Monoclinic Hf2Nb2CN3 from first principles

The starting structure is that of NbN (P6_3/mmc), with 1/2 of the Nb replaced by Hf and 1/4 of the N replaced by C in one ordered arrangement.

We optimised the atoms and lattice with plane-wave r2SCAN in our DFT code, keeping the symmetry. For comparison we relaxed it with PBEsol (our DFT code) and the machine-learned potential PET-OMat-S.

Computing times, on virtual CPUs of a shared AMD EPYC server
Method | k-points | One run
r2SCAN (our DFT code) | 7×11×6 | 83 s on 1 CPU
r2SCAN (VASP) | 7×11×6 | not given
PBEsol (our DFT code) | 7×11×6 | 51 s on 1 CPU
HSE06 (our DFT code) | 7×10×6 | 1.9 min on 6 CPUs
HISS (our DFT code) | 7×10×6 | 71 s on 6 CPUs
PET-OMat-S | n/a | under 1 s on 1 CPU
PBEsol+DMFT (w2dynamics) | 12×6×6 | not given
One run is the wall time to compute the 8-atom cell from scratch, at fixed geometry with those k-points, plus any analysis of its bands, orbitals and charges, which differs between methods. DMFT's k-points and times are for primitive cells, which can have fewer atoms, and one run covers its bands and all the iterations of its loop.

The formation energy's elemental references include diamond-cubic C. The density of states is a broadened average over interpolated bands, and can be 20% or more from the value at the Fermi level itself.

The crystal is monoclinic (P2/m). Its primitive cell in POSCAR format:
Hf2Nb2CN3
1.0
5.3464 0 0.0526
0 3.1025 0
0.0575 0 5.4581
C N Nb Hf
1 3 2 2
Direct
0 0 0
0 0 0.5
0.5 0.5 0.5
0.5 0.5 0
0.3265 0 0.7563
0.6735 0 0.2437
0.8297 0.5 0.7509
0.1703 0.5 0.2491

Property | Method and value
Formation energy (eV/atom) | r2SCAN gives −1.334, PBEsol gives −1.316, PET-OMat-S gives −1.213
Volume per atom (Å³) | r2SCAN gives 11.32, PBEsol gives 11.09, PET-OMat-S gives 11.49
Bulk modulus (GPa) | PBEsol gives 294, PET-OMat-S gives 256
Density of states at E_F (states/eV per atom) | r2SCAN gives 0.38, PBEsol gives 0.38
Shear modulus (GPa) | PBEsol gives 161, PET-OMat-S gives 134
Debye temperature from elasticity (K) | PBEsol gives 564, PET-OMat-S gives 518
Highest phonon at Γ (cm⁻¹) | PBEsol gives 736, PET-OMat-S gives 698

It has no band gap in r2SCAN, and the states at the Fermi level are mainly Nb d and Hf d. It has none in HSE06 or HISS either. Dynamical mean-field theory (PBEsol+DMFT in w2dynamics; U = 3.1 eV and J = 0.48 eV on Nb d; a static U of 6 eV on N p) describes the paramagnet at 600 K. Such results depend on U and J, and some true Mott insulators stay metals. The paramagnet is a Fermi liquid. It has a mass enhancement of 1.1 and no large unscreened d moment.

At 0 K, PBEsol finds no imaginary vibration at the zone centre.